Monoclinic Mg3Co11As6P from first principles

The starting structure is that of Li3Ni11As7 (Pm), with Ni replaced by Co, the As on one of its sites replaced by P, and Li replaced by Mg.

VASP relaxed the atoms and the lattice in PBE, with PBE PAW potentials (Mg, P, Co, As), a 520 eV cutoff, Gaussian smearing of 0.1 eV and 3×7×3 k-points along the computed cell's own vectors. The spins are collinear and spin–orbit coupling is left out, so no moment has an orbital part. An atom's moment is the part within a sphere round it, so the atoms' moments needn't add up to the cell's.

Computing times, on virtual CPUs of a shared Intel Xeon server
Method | k-points | Work | Runs | Total CPU time
PBE (VASP) | 3×7×3 | 1 cell of 21 atoms, relaxed | 4 | 3 h
A total includes any relaxation, mostly from another method's geometry, and further runs for band edges, spin states, other properties or references, whose cells and meshes can differ.

The PBE formation energy is against the pure elements, each relaxed by the same method, and has no fitted corrections. In a test on known compounds, such values lay typically 0.05 eV per atom from measured enthalpies, and over 0.18 in one case of ten. It doesn't show whether the crystal is stable against other compounds.

The crystal is monoclinic (Pm). Its 21-atom cell in extended XYZ format, in Å:
21
Lattice="9.3887 0 0.0085 0 3.6272 0 -4.6536 0 8.0784" pbc="T T T"
Mg 4.913 1.814 2.644
Mg 0.09 0 5.431
Mg 4.809 1.814 6.279
P 6.952 0 2.363
Co 2.884 0 6.823
Co -2.567 0 7.102
Co -0.25 0 2.29
Co 2.362 1.814 4.987
Co -0.765 1.814 7.664
Co -1.591 1.814 3.448
Co 6.191 0 4.435
Co 2.248 0 3.004
Co 5.63 0 0.606
Co 1.503 1.814 1.028
Co 7.616 1.814 0.902
As 1.458 1.814 7.173
As -2.088 1.814 5.675
As 0.775 1.814 3.31
As 0.026 0 0.111
As 3.847 0 4.599
As 3.31 0 0.995

Spin moments in μB, in the same order of atoms:
PBE: 0.00 0.00 0.00 0.00 0.01 0.10 0.02 0.02 0.06 0.01 −0.09 0.06 0.06 0.27 0.16 0.00 0.00 0.00 0.00 0.00 0.00

Property | Method and value
Net spin moment of the 21-atom cell | PBE gives 0.63 μB
Formation energy | PBE gives −0.333 eV/atom
Volume | PBE gives 13.11 Å³ per atom

In PBE the state given has parallel spins, and no gap or one of under 0.1 eV. Its spins started with sizes of 2.5 μB on Co. The crystal was first relaxed from a start with parallel spins, and two other patterns of signs were then tried at that geometry. Both ended with much the same moments as the first. An order that wasn't tried may lie lower. The relaxation kept the symmetry of the atoms and their starting spins. Any distortions of under 0.02 Å were then averaged out.